Relaxed structures: Mg2Ge

In Mg2Ge, every Mg atom was replaced by Cu, Zn or Cd. Each began in the structure of Mg2Ge, and the atoms and the lattice relaxed within its symmetry.

Mg2Ge (Fm-3m), relaxed in MS0 (VASP):
{"group": "Fm-3m", "cell": {"a": 6.376}, "sites": [["Ge", "4a", 0, 0, 0], ["Mg", "8c", 0.25, 0.25, 0.25]]}

Cu2Ge (Fm-3m), relaxed in r2SCAN+D3(BJ) (VASP):
{"group": "Fm-3m", "cell": {"a": 5.59}, "sites": [["Cu", "8c", 0.25, 0.25, 0.25], ["Ge", "4a", 0, 0, 0]]}

Cu2Ge (Fm-3m), relaxed in MS0 (VASP):
{"group": "Fm-3m", "cell": {"a": 5.575}, "sites": [["Cu", "8c", 0.25, 0.25, 0.25], ["Ge", "4a", 0, 0, 0]]}

Cu2Ge (Fm-3m), relaxed in HISS (our DFT code):
{"group": "Fm-3m", "cell": {"a": 5.661}, "sites": [["Cu", "8c", 0.25, 0.25, 0.25], ["Ge", "4a", 0, 0, 0]]}

Cu2Ge (Fm-3m), relaxed in WC (SIESTA):
{"group": "Fm-3m", "cell": {"a": 5.628}, "sites": [["Cu", "8c", 0.25, 0.25, 0.25], ["Ge", "4a", 0, 0, 0]]}

Zn2Ge (Fm-3m), unstable to distortion according to a learned potential, relaxed in LDA (VASP):
{"group": "Fm-3m", "cell": {"a": 5.885}, "sites": [["Ge", "4a", 0, 0, 0], ["Zn", "8c", 0.25, 0.25, 0.25]]}

Zn2Ge (Fm-3m), unstable to distortion according to a learned potential, relaxed in r2SCAN+D3(BJ) (VASP):
{"group": "Fm-3m", "cell": {"a": 5.928}, "sites": [["Ge", "4a", 0, 0, 0], ["Zn", "8c", 0.25, 0.25, 0.25]]}

Zn2Ge (Fm-3m), unstable to distortion according to a learned potential, relaxed in MS0 (VASP):
{"group": "Fm-3m", "cell": {"a": 5.944}, "sites": [["Ge", "4a", 0, 0, 0], ["Zn", "8c", 0.25, 0.25, 0.25]]}

Zn2Ge (Fm-3m), unstable to distortion according to a learned potential, relaxed in HISS (our DFT code):
{"group": "Fm-3m", "cell": {"a": 5.982}, "sites": [["Ge", "4a", 0, 0, 0], ["Zn", "8c", 0.25, 0.25, 0.25]]}

Cd2Ge (Fm-3m), unstable to distortion according to a learned potential, relaxed in r2SCAN+D3(BJ) (VASP):
{"group": "Fm-3m", "cell": {"a": 6.494}, "sites": [["Cd", "8c", 0.25, 0.25, 0.25], ["Ge", "4a", 0, 0, 0]]}

Cd2Ge (Fm-3m), unstable to distortion according to a learned potential, relaxed in MS0 (VASP):
{"group": "Fm-3m", "cell": {"a": 6.497}, "sites": [["Cd", "8c", 0.25, 0.25, 0.25], ["Ge", "4a", 0, 0, 0]]}

Cd2Ge (Fm-3m), unstable to distortion according to a learned potential, relaxed in HSE06 (our DFT code):
{"group": "Fm-3m", "cell": {"a": 6.559}, "sites": [["Cd", "8c", 0.25, 0.25, 0.25], ["Ge", "4a", 0, 0, 0]]}

Cd2Ge (Fm-3m), unstable to distortion according to a learned potential, relaxed in HISS (our DFT code):
{"group": "Fm-3m", "cell": {"a": 6.518}, "sites": [["Cd", "8c", 0.25, 0.25, 0.25], ["Ge", "4a", 0, 0, 0]]}

Cd2Ge (Fm-3m), unstable to distortion according to a learned potential, relaxed in WC (SIESTA):
{"group": "Fm-3m", "cell": {"a": 6.484}, "sites": [["Cd", "8c", 0.25, 0.25, 0.25], ["Ge", "4a", 0, 0, 0]]}
